Sc4CoCu3 (Pmm2)

This crystal was modelled from Zr4CoNi3 (Pmm2) by replacing Zr by Sc, then replacing Ni by Cu.

Method
The geometry is from PBEsol (VASP, 500 eV cutoff) under symmetry constraints. Values from the machine-learned potential MACE-MPA-0 follow a separate relaxation.

Computing times, on virtual CPUs of a shared Intel Xeon server
Method | k-points | One run
PBEsol (VASP) | 12×10×4 | 2.3 min on 6 CPUs
r2SCAN (VASP) | 12×10×4 | 5.9 min on 8 CPUs
MACE-MPA-0 | n/a | under 1 s on 1 CPU
One run is the wall time to compute the 8-atom cell from scratch, at fixed geometry with those k-points, plus any analysis of its bands, orbitals and charges, which differs between methods.

The properties listed below are for a state with no moment on Co. The density of states is a broadened average over interpolated bands, and can be 20% or more from the value at the Fermi level itself.

Structure
data_Sc4CoCu3
_symmetry_space_group_name_H-M 'Pmm2'
_symmetry_Int_Tables_number 25
_cell_length_a 3.278
_cell_length_b 4.221
_cell_length_c 9.632
_cell_angle_alpha 90
_cell_angle_beta 90
_cell_angle_gamma 90
loop_
_atom_site_label
_atom_site_fract_x
_atom_site_fract_y
_atom_site_fract_z
Co1 0 0 0.7239
Cu1 0 0.5 0.5684
Cu2 0.5 0 0.2182
Cu3 0.5 0.5 0.069
Sc1 0 0 0.9877
Sc2 0 0.5 0.2898
Sc3 0.5 0 0.5144
Sc4 0.5 0.5 0.783

Stability
At 0 K, MACE-MPA-0 finds it unstable, with imaginary vibration in a supercell of 64 atoms (down to 41i cm⁻¹).

Properties
Property | PBEsol | MACE-MPA-0
Formation energy (eV/atom) | −0.255 | −0.271
Volume per atom (Å³) | 16.66 | 17.45
Bulk modulus (GPa) | n/a | 76
Density of states at E_F (states/eV per atom) | 0.74 | n/a

It has no band gap in PBEsol.